Hf3TiGa2Si4 (Cm)

Hf3TiGa2Si4 was derived from Hf2AlSi2 (Immm) by replacing Al by Ga, then replacing 25% of the Hf by Ti in an ordered pattern.

VASP relaxed the cell in r2SCAN, with PBE PAW potentials (Si, Ti_sv, Ga_d, Hf_pv), a 450 eV cutoff, Gaussian smearing of 0.1 eV. A copy was also relaxed with PBEsol (VASP) and the machine-learned potential PET-MAD-S 1.6.

Computing times, on virtual CPUs of a shared AMD EPYC server
Method | k-points | One run
r2SCAN (VASP) | 7×7×7 | 3.6 min on 6 CPUs
PBEsol (VASP) | 7×7×7 | 4.4 min on 2 CPUs
PET-MAD-S 1.6 | n/a | under 1 s on 1 CPU
One run is the wall time to compute the 10-atom cell from scratch, at fixed geometry with those k-points, plus any analysis of its bands, orbitals and charges, which differs between methods.

The density of states is a broadened average over interpolated bands, and can be 20% or more from the value at the Fermi level itself.

data_Hf3TiGa2Si4
_symmetry_space_group_name_H-M 'Cm'
_symmetry_Int_Tables_number 8
_cell_length_a 8.452
_cell_length_b 5.745
_cell_length_c 7.487
_cell_angle_alpha 90
_cell_angle_beta 116.28
_cell_angle_gamma 90
loop_
_atom_site_label
_atom_site_fract_x
_atom_site_fract_y
_atom_site_fract_z
Ga1 0.0046 0 0.7546
Ga2 0.0033 0 0.2495
Si1 0.4999 0.205 0.0028
Si2 0.497 0.2038 0.4954
Ti1 0.2841 0 0.1416
Hf1 0.2841 0 0.6427
Hf2 0.7156 0 0.3576
Hf3 0.7147 0 0.8575

At 0 K, PET-MAD-S 1.6 finds it unstable, with imaginary vibration at the zone centre (down to 72i cm⁻¹). Its r2SCAN energy of mixing from Hf2GaSi2 and Ti2GaSi2 in the Immm structure is +9 meV/atom.

Property | r2SCAN | PBEsol | PET-MAD-S 1.6
Formation energy (eV/atom) | −0.573 | −0.628 | −0.574
Volume per atom (Å³) | 16.30 | 16.10 | 16.43
Density of states within 0.4 eV of E_F (states/eV per atom) | 0.42 | 0.44 | n/a

It has no band gap in r2SCAN, and the states at the Fermi level are mainly Hf d and Ti d.